Relaxed structures: CoNi3Si8

A uniaxial stress strained CoNi3Si8 along [010]. Positive strain is tensile. The atoms and the rest of the lattice relaxed, so that the only stress is the imposed one.

CoNi3Si8 (Cmmm), -0.8% uniaxial strain along [010], relaxed in PBEsol:
{"group": "Cmmm", "cell": {"a": 7.594, "b": 10.613, "c": 3.8}, "sites": [["Co", "2b", 0, 0.5, 0], ["Ni", "2a", 0, 0, 0], ["Ni", "4f", 0.25, 0.25, 0.5], ["Si", "4j", 0, 0.1259, 0.5], ["Si", "4j", 0, 0.3779, 0.5], ["Si", "8p", 0.2459, 0.3757, 0]]}

CoNi3Si8 (Cmmm), -0.8% uniaxial strain along [010], relaxed in r2SCAN:
{"group": "Cmmm", "cell": {"a": 7.584, "b": 10.623, "c": 3.792}, "sites": [["Co", "2b", 0, 0.5, 0], ["Ni", "2a", 0, 0, 0], ["Ni", "4f", 0.25, 0.25, 0.5], ["Si", "4j", 0, 0.126, 0.5], ["Si", "4j", 0, 0.3779, 0.5], ["Si", "8p", 0.2459, 0.3758, 0]]}

CoNi3Si8 (Cmmm), +0.8% uniaxial strain along [010], relaxed in PBEsol:
{"group": "Cmmm", "cell": {"a": 7.55, "b": 10.784, "c": 3.776}, "sites": [["Co", "2b", 0, 0.5, 0], ["Ni", "2a", 0, 0, 0], ["Ni", "4f", 0.25, 0.25, 0.5], ["Si", "4j", 0, 0.126, 0.5], ["Si", "4j", 0, 0.3781, 0.5], ["Si", "8p", 0.246, 0.3759, 0]]}

CoNi3Si8 (Cmmm), +0.8% uniaxial strain along [010], relaxed in r2SCAN:
{"group": "Cmmm", "cell": {"a": 7.536, "b": 10.794, "c": 3.771}, "sites": [["Co", "2b", 0, 0.5, 0], ["Ni", "2a", 0, 0, 0], ["Ni", "4f", 0.25, 0.25, 0.5], ["Si", "4j", 0, 0.126, 0.5], ["Si", "4j", 0, 0.3782, 0.5], ["Si", "8p", 0.246, 0.3759, 0]]}

CoNi3Si8 (Cmmm), +1.6% uniaxial strain along [010], relaxed in PBEsol:
{"group": "Cmmm", "cell": {"a": 7.526, "b": 10.869, "c": 3.768}, "sites": [["Co", "2b", 0, 0.5, 0], ["Ni", "2a", 0, 0, 0], ["Ni", "4f", 0.25, 0.25, 0.5], ["Si", "4j", 0, 0.126, 0.5], ["Si", "4j", 0, 0.3784, 0.5], ["Si", "8p", 0.2461, 0.3759, 0]]}

CoNi3Si8 (Cmmm), +1.6% uniaxial strain along [010], relaxed in r2SCAN:
{"group": "Cmmm", "cell": {"a": 7.515, "b": 10.88, "c": 3.761}, "sites": [["Co", "2b", 0, 0.5, 0], ["Ni", "2a", 0, 0, 0], ["Ni", "4f", 0.25, 0.25, 0.5], ["Si", "4j", 0, 0.126, 0.5], ["Si", "4j", 0, 0.3784, 0.5], ["Si", "8p", 0.2461, 0.376, 0]]}

CoNi3Si8 (Cmmm), +1.6% uniaxial strain along [010], other dimensions held, relaxed in PBEsol:
{"group": "Cmmm", "cell": {"a": 7.569, "b": 10.869, "c": 3.789}, "sites": [["Co", "2b", 0, 0.5, 0], ["Ni", "2a", 0, 0, 0], ["Ni", "4f", 0.25, 0.25, 0.5], ["Si", "4j", 0, 0.126, 0.5], ["Si", "4j", 0, 0.3784, 0.5], ["Si", "8p", 0.246, 0.3759, 0]]}

CoNi3Si8 (Cmmm), +1.6% uniaxial strain along [010], other dimensions held, relaxed in r2SCAN:
{"group": "Cmmm", "cell": {"a": 7.56, "b": 10.88, "c": 3.782}, "sites": [["Co", "2b", 0, 0.5, 0], ["Ni", "2a", 0, 0, 0], ["Ni", "4f", 0.25, 0.25, 0.5], ["Si", "4j", 0, 0.126, 0.5], ["Si", "4j", 0, 0.3783, 0.5], ["Si", "8p", 0.246, 0.376, 0]]}
